Relaxed structures: Pb2HfZrO6

In Pb2HfZrO6, every Hf atom was replaced by Ti, Nb or Sn. Each began in the structure of Pb2HfZrO6, and the atoms and the lattice relaxed within its symmetry.

Pb2HfZrO6 (P4/mmm), unstable to distortion according to a learned potential, relaxed in r2SCAN (VASP):
{"group": "P4/mmm", "cell": {"a": 5.855, "c": 4.14}, "sites": [["Hf", "1c", 0.5, 0.5, 0], ["O", "1b", 0, 0, 0.5], ["O", "1d", 0.5, 0.5, 0.5], ["O", "4j", 0.2515, 0.2515, 0], ["Pb", "2e", 0, 0.5, 0.5], ["Zr", "1a", 0, 0, 0]]}

Pb2SnZrO6 (P4/mmm), unstable to distortion according to a learned potential, relaxed in r2SCAN (VASP) (doubtful):
{"group": "P4/mmm", "cell": {"a": 5.813, "c": 4.141}, "sites": [["O", "1b", 0, 0, 0.5], ["O", "1d", 0.5, 0.5, 0.5], ["O", "4j", 0.2523, 0.2523, 0], ["Pb", "2e", 0, 0.5, 0.5], ["Sn", "1c", 0.5, 0.5, 0], ["Zr", "1a", 0, 0, 0]]}

Pb2SnZrO6 (P4/mmm), unstable to distortion according to a learned potential, relaxed in PBEsol (GPAW):
{"group": "P4/mmm", "cell": {"a": 5.78, "c": 4.123}, "sites": [["O", "1b", 0, 0, 0.5], ["O", "1d", 0.5, 0.5, 0.5], ["O", "4j", 0.2517, 0.2517, 0], ["Pb", "2e", 0, 0.5, 0.5], ["Sn", "1c", 0.5, 0.5, 0], ["Zr", "1a", 0, 0, 0]]}

Pb2TiZrO6 (P4/mmm), held on the lattice of Pb2HfZrO6, relaxed in r2SCAN (VASP):
{"group": "P4/mmm", "cell": {"a": 5.855, "c": 4.139}, "sites": [["O", "1b", 0, 0, 0.5], ["O", "1d", 0.5, 0.5, 0.5], ["O", "4j", 0.2581, 0.2581, 0], ["Pb", "2e", 0, 0.5, 0.5], ["Ti", "1c", 0.5, 0.5, 0], ["Zr", "1a", 0, 0, 0]]}

Pb2TiZrO6 (P4/mmm), held on the lattice of Pb2HfZrO6, relaxed in PBEsol (GPAW):
{"group": "P4/mmm", "cell": {"a": 5.84, "c": 4.129}, "sites": [["O", "1b", 0, 0, 0.5], ["O", "1d", 0.5, 0.5, 0.5], ["O", "4j", 0.2576, 0.2576, 0], ["Pb", "2e", 0, 0.5, 0.5], ["Ti", "1c", 0.5, 0.5, 0], ["Zr", "1a", 0, 0, 0]]}
